Triclinic LiCuMn2O4 from first principles

The starting structure is that of CuMnO2 (C2/m), with half of the Cu replaced by Li in one ordered arrangement.

How was it computed?
Structure relaxed by PBE in the program VASP. Relaxed separately: the machine-learned potential PET-OMat-S.

Computing times, on virtual CPUs of a shared server
Method | k-points | One run
PBE (VASP) | 9×5×5 | 3.7 min on 4 CPUs
PET-OMat-S | n/a | under 1 s on 1 CPU
One run is the wall time to compute the 8-atom cell from scratch, at fixed geometry with those k-points, plus any analysis of its bands, orbitals and charges, which differs between methods.

The formation energy's elemental references include antiferromagnetic fcc Mn. The spins were started parallel, and another order may lie lower.

Where are the atoms?
The crystal is triclinic (P-1). Its primitive cell in extended XYZ format, in Å:
8
Lattice="0.3862 -3.212 -0.0025 5.2352 0.0004 -0.0027 0.6634 -1.0831 5.7041" pbc="T T T"
Li 0.525 -2.148 2.851
O 0.615 -2.238 1.035
O 5.67 -2.056 4.664
O 3.042 -0.644 1.037
O 3.242 -3.65 4.662
Mn 4.908 -3.495 5.687
Mn 1.377 -0.799 0.011
Cu 2.949 -0.541 2.851

Mn has 6 O at 1.92 to 2.38 Å.

What is known of its stability?
At 0 K, PBE finds it unstable, with imaginary vibration at the zone centre (down to 70i cm⁻¹).

What does the calculation predict?
Property | PBE | PET-OMat-S
Band gap (eV) | 0.28 | n/a
Formation energy (eV/atom) | −1.461 | n/a
Spin moment per atom (μB) | 1.00 | n/a
Volume per atom (Å³) | 11.99 | 12.09
Bulk modulus (GPa) | n/a | 101
Highest TO phonon at Γ (cm⁻¹) | 710 | 730

The PBE gap is so narrow that the bands may be crossed or inverted.